MoPtNi4 (F-43m)

The starting structure is a calculated one from the Alexandria database (agm003204492).

Method
The geometry is from r2SCAN (our DFT code, 500 eV cutoff) under symmetry constraints. Values from the hybrid HSE06 (our DFT code), PBEsol (our DFT code) and the machine-learned potential PET-OMat-S follow a separate relaxation.

Computing times, on virtual CPUs of a shared AMD EPYC server
Method | k-points | One run
r2SCAN (our DFT code) | 10×10×10 | 38 s on 1 CPU
r2SCAN (VASP) | 10×10×10 | not given
PBEsol (our DFT code) | 10×10×10 | 28 s on 1 CPU
r2SCAN+SOC (VASP) | 10×10×10 | not given
r2SCAN (our DFT code, second run) | 10×10×10 | 29 s on 1 CPU
HSE06 (our DFT code) | 8×8×8 | 46 s on 6 CPUs
HISS (our DFT code) | 8×8×8 | 45 s on 6 CPUs
RPA@PBEsol (VASP) | n/a | not given
PET-OMat-S | n/a | under 1 s on 1 CPU
One run is the wall time to compute the 6-atom cell from scratch, at fixed geometry with those k-points, plus any analysis of its bands, orbitals and charges, which differs between methods. The RPA's time for a cell covers about twenty starts of its program, on the primitive cell and several k-meshes, which count as one run.

The properties listed below are for a state with no moment on Ni. HSE06 tends to make a metal's bands too wide and its moments too large, so a GGA is often nearer to measurement. The density of states is a broadened average over interpolated bands, and can be 20% or more from the value at the Fermi level itself.

Properties
Property | Method and value
Formation energy (eV/atom) | r2SCAN gives −0.098, HSE06 gives 0.054, PBEsol gives −0.146, PET-OMat-S gives −0.131
Volume per atom (Å³) | r2SCAN gives 11.83, HSE06 gives 11.72, PBEsol gives 11.72, PET-OMat-S gives 12.11
Bulk modulus (GPa) | r2SCAN gives 265, PBEsol gives 270, PET-OMat-S gives 230
Density of states at E_F (states/eV per atom) | r2SCAN gives 0.94, HSE06 gives 0.59, PBEsol gives 0.97
Shear modulus (GPa) | r2SCAN gives 117, PBEsol gives 123, PET-OMat-S gives 114
Debye temperature from elasticity (K) | r2SCAN gives 450, PBEsol gives 460, PET-OMat-S gives 446

It has no band gap in r2SCAN, and the states at the Fermi level are mainly Ni d. It has none in HSE06 or HISS either. The force field EAM disagrees on the shear modulus, giving 73 GPa.

Stability
At 0 K, PBEsol finds no imaginary vibration at the zone centre. The RPA's numerical error is about 5 meV per atom in a crystal with a clear gap and 15 in one without, or at times three times that, so it doesn't resolve smaller differences. Its formation energies count from magnetic elements whose own energies can be 0.1 to 0.2 eV per atom off. In RPA@PBEsol (VASP), at the r2SCAN geometry and so with some strain energy, this crystal's formation energy from the elements is −0.116 eV/atom.

Structure
The crystal is cubic (F-43m). Its primitive cell in extended XYZ format, in Å:
6
Lattice="0 3.2861 3.2861 3.2861 0 3.2861 3.2861 3.2861 0" pbc="T T T"
Ni 4.11 2.462 4.11
Ni 4.11 4.11 2.462
Ni 2.462 2.462 2.462
Ni 2.462 4.11 4.11
Mo 0 0 0
Pt 4.929 4.929 4.929